Relaxed structures: TiMo3N2

The amount of In in TiMo3N2 was varied, by putting it in place of one Mo atom (site 3 of 3) in cells of 30 and 12 atoms. In each cell the atoms and the lattice relaxed.

TiMo3N2 (Imm2), relaxed in PBE (VASP):
{"group": "Imm2", "cell": {"a": 4.245, "b": 4.263, "c": 7.978}, "sites": [["Mo", "2a", 0, 0, 0.7659], ["Mo", "2b", 0, 0.5, 0.0095], ["Mo", "2b", 0, 0.5, 0.4802], ["N", "2a", 0, 0, 0.5027], ["N", "2b", 0, 0.5, 0.7472], ["Ti", "2a", 0, 0, 0.2445]]}

In substituting for Mo (site 3 of 3) in TiMo3N2 (Imm2), 6.67% In, relaxed in PBE (VASP):
30
Lattice="6.3528 2.1645 -4.0167 -6.3528 -2.1645 -4.0167 -2.1166 6.4908 4.0167" pbc="T T T"
Mo -0.136 -0.009 -6.091
N 0.004 2.159 -6.036
N -4.234 0.148 -4.077
Mo -2.142 0.088 -4.08
Mo -2.092 4.238 -4.08
N -0.001 4.179 -4.077
Mo -0.007 2.114 -3.92
Mo -4.227 2.213 -3.92
Mo 4.214 2.18 -3.896
Mo -6.359 2.164 -2.154
Mo 2.124 2.162 -2.154
Mo -2.117 2.163 -2.097
Mo 2.255 6.5 -2.074
N -2.091 0.003 -1.994
Ti -4.263 4.326 -1.998
N -2.144 4.324 -1.994
N 2.114 4.333 -2.019
Ti 4.236 4.328 -1.975
Ti -4.238 0.09 -1.943
Ti 0.004 4.237 -1.943
Mo -4.246 2.074 -0.088
Mo 0.011 2.253 -0.088
N -2.117 2.163 -0.011
N -2.12 6.449 -0.015
Mo 0.001 6.491 -0.033
N 2.121 6.533 -0.015
Mo -2.096 4.311 0.121
In -6.352 4.327 0.333
Ti -2.088 6.491 2.018
N 0.001 6.491 2.057

In substituting for Mo (site 3 of 3) in TiMo3N2 (Imm2), 16.7% In, relaxed in PBE (VASP):
12
Lattice="2.105 2.222 -4.0559 2.105 2.222 4.0559 4.2016 -4.4363 0" pbc="T T T"
Mo 6.239 -2.192 -2.131
Ti 4.183 -0.11 -2.031
N 2.103 0.002 -2.023
N 6.309 0.006 -1.989
N 6.313 -2.082 -0.075
N 6.304 2.094 -0.075
Mo 4.204 -2.216 -0.043
Mo 4.208 2.224 -0.04
Mo 6.309 0.006 0.144
In 2.103 0.002 0.256
Mo 4.273 -0.018 1.925
Ti 6.33 -2.101 2.025
